Zn5HgS6 (Pm)

This crystal was modelled from Cd5HgS6 (Pm; itself made from CdS by substitution) by replacing Cd by Zn.

PBEsol: plane-wave DFT (VASP), gave the structure
PBE0: hybrid DFT (VASP), at the PBEsol geometry
MACE-MPA-0+D3(BJ): machine-learned potential, relaxed for itself

Computing times, on virtual CPUs of a shared server
Method | k-points | One run
PBEsol (VASP) | 4×7×3 | not given
MS2 (GPAW) | 4×7×3 | 29 min on 8 CPUs
PBE0 (VASP) | 2×4×2 | not given
MACE-MPA-0+D3(BJ) | n/a | 2.1 s on 1 CPU
One run is the wall time to compute the 12-atom cell from scratch, at fixed geometry with those k-points, plus any analysis of its bands, orbitals and charges, which differs between methods.

Spin-orbit coupling is left out of the properties listed below, though the crystal holds Hg. The formation energy's elemental references include the S8 molecule.

Property | Method and value
Band gap (eV) | PBEsol gives 1.28, PBE0 gives 3.21
Formation energy (eV/atom) | PBEsol gives −0.693, MACE-MPA-0+D3(BJ) gives −0.746
Volume per atom (Å³) | PBEsol gives 20.17, MACE-MPA-0+D3(BJ) gives 20.48
Bulk modulus (GPa) | MACE-MPA-0+D3(BJ) gives 74

In PBEsol the gap is direct; the valence edge is mainly S p; the conduction edge is mainly S s and Zn s. Local-orbital rev-vdW-DF2 in the program CP2K has no result, as it failed a test of convergence. SCAN in the program VASP has no result, as its relaxation didn't settle in 14 steps.

At 0 K, MACE-MPA-0+D3(BJ) finds no imaginary vibration in a supercell of 48 atoms.

The crystal is monoclinic (Pm). Its primitive cell in POSCAR format:
Zn5HgS6
1.0
6.6751 0 -0.0091
0 -3.8378 0
0.0129 0 -9.4494
S Zn Hg
6 5 1
Direct
0.0011 0 0.7523
0.3317 0 0.4111
0.687 0 0.0994
0.4985 0.5 0.7295
0.8368 0.5 0.4225
0.1472 0.5 0.0882
0.0006 0 0.9998
0.3275 0 0.6578
0.6702 0 0.3436
0.8381 0.5 0.6679
0.1641 0.5 0.3335
0.4972 0.5 0.9944